Relaxed structures: Sr5CaO6

Biaxial strain was applied to Sr5CaO6 in the (010) plane. Positive strain is tensile. Indices refer to the conventional cell of the ordered crystal (C2/m). On the cubic axes of the simpler crystal in which Ca and Sr aren't told apart, (010) is of the type {110}. The atoms and the rest of the lattice relaxed, so that the only stress is the imposed one.

Sr5CaO6 (C2/m), relaxed in HSE06 (VASP):
{"group": "C2/m", "cell": {"a": 6.257, "b": 10.842, "c": 6.254, "beta": 109.49}, "sites": [["Ca", "2d", 0, 0.5, 0.5], ["O", "4i", 0.2423, 0.5, 0.2558], ["O", "8j", 0.244, 0.338, 0.7459], ["Sr", "2a", 0, 0, 0], ["Sr", "4g", 0, 0.3349, 0], ["Sr", "4h", 0, 0.1669, 0.5]]}

Sr5CaO6 (C2/m), relaxed in PBEsol (VASP):
{"group": "C2/m", "cell": {"a": 6.221, "b": 10.776, "c": 6.216, "beta": 109.48}, "sites": [["Ca", "2d", 0, 0.5, 0.5], ["O", "4i", 0.2421, 0.5, 0.2558], ["O", "8j", 0.2437, 0.3382, 0.7455], ["Sr", "2a", 0, 0, 0], ["Sr", "4g", 0, 0.3347, 0], ["Sr", "4h", 0, 0.1669, 0.5]]}

Sr5CaO6 (C2/m), relaxed in r2SCAN (VASP):
{"group": "C2/m", "cell": {"a": 6.263, "b": 10.85, "c": 6.259, "beta": 109.48}, "sites": [["Ca", "2d", 0, 0.5, 0.5], ["O", "4i", 0.2421, 0.5, 0.2559], ["O", "8j", 0.2438, 0.3381, 0.7456], ["Sr", "2a", 0, 0, 0], ["Sr", "4g", 0, 0.3347, 0], ["Sr", "4h", 0, 0.1669, 0.5]]}

Sr5CaO6 (C2/m), -1% biaxial strain in the (010) plane, relaxed in HSE06 (VASP):
{"group": "C2/m", "cell": {"a": 6.194, "b": 10.912, "c": 6.191, "beta": 109.49}, "sites": [["Ca", "2d", 0, 0.5, 0.5], ["O", "4i", 0.2421, 0.5, 0.2561], ["O", "8j", 0.2442, 0.3381, 0.7459], ["Sr", "2a", 0, 0, 0], ["Sr", "4g", 0, 0.3349, 0], ["Sr", "4h", 0, 0.1668, 0.5]]}

Sr5CaO6 (C2/m), -1% biaxial strain in the (010) plane, relaxed in PBEsol (VASP):
{"group": "C2/m", "cell": {"a": 6.159, "b": 10.847, "c": 6.154, "beta": 109.48}, "sites": [["Ca", "2d", 0, 0.5, 0.5], ["O", "4i", 0.2418, 0.5, 0.2561], ["O", "8j", 0.2439, 0.3382, 0.7456], ["Sr", "2a", 0, 0, 0], ["Sr", "4g", 0, 0.3347, 0], ["Sr", "4h", 0, 0.1668, 0.5]]}

Sr5CaO6 (C2/m), -1% biaxial strain in the (010) plane, relaxed in r2SCAN (VASP):
{"group": "C2/m", "cell": {"a": 6.201, "b": 10.92, "c": 6.196, "beta": 109.48}, "sites": [["Ca", "2d", 0, 0.5, 0.5], ["O", "4i", 0.2419, 0.5, 0.2562], ["O", "8j", 0.244, 0.3382, 0.7457], ["Sr", "2a", 0, 0, 0], ["Sr", "4g", 0, 0.3347, 0], ["Sr", "4h", 0, 0.1668, 0.5]]}

Sr5CaO6 (C2/m), -2% biaxial strain in the (010) plane, relaxed in HSE06 (VASP):
{"group": "C2/m", "cell": {"a": 6.132, "b": 10.982, "c": 6.128, "beta": 109.49}, "sites": [["Ca", "2d", 0, 0.5, 0.5], ["O", "4i", 0.2419, 0.5, 0.2565], ["O", "8j", 0.2444, 0.3381, 0.7459], ["Sr", "2a", 0, 0, 0], ["Sr", "4g", 0, 0.3349, 0], ["Sr", "4h", 0, 0.1667, 0.5]]}

Sr5CaO6 (C2/m), -2% biaxial strain in the (010) plane, relaxed in PBEsol (VASP):
{"group": "C2/m", "cell": {"a": 6.096, "b": 10.921, "c": 6.092, "beta": 109.48}, "sites": [["Ca", "2d", 0, 0.5, 0.5], ["O", "4i", 0.2416, 0.5, 0.2564], ["O", "8j", 0.2441, 0.3383, 0.7456], ["Sr", "2a", 0, 0, 0], ["Sr", "4g", 0, 0.3347, 0], ["Sr", "4h", 0, 0.1667, 0.5]]}

Sr5CaO6 (C2/m), -2% biaxial strain in the (010) plane, relaxed in r2SCAN (VASP):
{"group": "C2/m", "cell": {"a": 6.138, "b": 10.995, "c": 6.134, "beta": 109.48}, "sites": [["Ca", "2d", 0, 0.5, 0.5], ["O", "4i", 0.2417, 0.5, 0.2565], ["O", "8j", 0.2442, 0.3383, 0.7457], ["Sr", "2a", 0, 0, 0], ["Sr", "4g", 0, 0.3347, 0], ["Sr", "4h", 0, 0.1667, 0.5]]}

Sr5CaO6 (C2/m), -3% biaxial strain in the (010) plane, relaxed in HSE06 (VASP):
{"group": "C2/m", "cell": {"a": 6.069, "b": 11.062, "c": 6.066, "beta": 109.49}, "sites": [["Ca", "2d", 0, 0.5, 0.5], ["O", "4i", 0.2416, 0.5, 0.2567], ["O", "8j", 0.2446, 0.3382, 0.746], ["Sr", "2a", 0, 0, 0], ["Sr", "4g", 0, 0.3349, 0], ["Sr", "4h", 0, 0.1666, 0.5]]}

Sr5CaO6 (C2/m), -3% biaxial strain in the (010) plane, relaxed in PBEsol (VASP):
{"group": "C2/m", "cell": {"a": 6.034, "b": 11.002, "c": 6.03, "beta": 109.48}, "sites": [["Ca", "2d", 0, 0.5, 0.5], ["O", "4i", 0.2414, 0.5, 0.2567], ["O", "8j", 0.2443, 0.3383, 0.7456], ["Sr", "2a", 0, 0, 0], ["Sr", "4g", 0, 0.3347, 0], ["Sr", "4h", 0, 0.1666, 0.5]]}

Sr5CaO6 (C2/m), -3% biaxial strain in the (010) plane, relaxed in r2SCAN (VASP):
{"group": "C2/m", "cell": {"a": 6.076, "b": 11.074, "c": 6.071, "beta": 109.48}, "sites": [["Ca", "2d", 0, 0.5, 0.5], ["O", "4i", 0.2415, 0.5, 0.2568], ["O", "8j", 0.2444, 0.3383, 0.7457], ["Sr", "2a", 0, 0, 0], ["Sr", "4g", 0, 0.3347, 0], ["Sr", "4h", 0, 0.1666, 0.5]]}

Sr5CaO6 (C2/m), -3% biaxial strain in the (010) plane, other dimensions held, relaxed in HSE06 (VASP):
{"group": "C2/m", "cell": {"a": 6.069, "b": 10.842, "c": 6.066, "beta": 109.49}, "sites": [["Ca", "2d", 0, 0.5, 0.5], ["O", "4i", 0.2417, 0.5, 0.2564], ["O", "8j", 0.2441, 0.3382, 0.7456], ["Sr", "2a", 0, 0, 0], ["Sr", "4g", 0, 0.3345, 0], ["Sr", "4h", 0, 0.1667, 0.5]]}

Sr5CaO6 (C2/m), -3% biaxial strain in the (010) plane, other dimensions held, relaxed in PBEsol (VASP):
{"group": "C2/m", "cell": {"a": 6.034, "b": 10.776, "c": 6.03, "beta": 109.48}, "sites": [["Ca", "2d", 0, 0.5, 0.5], ["O", "4i", 0.2414, 0.5, 0.2564], ["O", "8j", 0.2438, 0.3384, 0.7452], ["Sr", "2a", 0, 0, 0], ["Sr", "4g", 0, 0.3343, 0], ["Sr", "4h", 0, 0.1667, 0.5]]}

Sr5CaO6 (C2/m), -3% biaxial strain in the (010) plane, other dimensions held, relaxed in r2SCAN (VASP):
{"group": "C2/m", "cell": {"a": 6.076, "b": 10.85, "c": 6.071, "beta": 109.48}, "sites": [["Ca", "2d", 0, 0.5, 0.5], ["O", "4i", 0.2415, 0.5, 0.2565], ["O", "8j", 0.2438, 0.3384, 0.7453], ["Sr", "2a", 0, 0, 0], ["Sr", "4g", 0, 0.3343, 0], ["Sr", "4h", 0, 0.1667, 0.5]]}
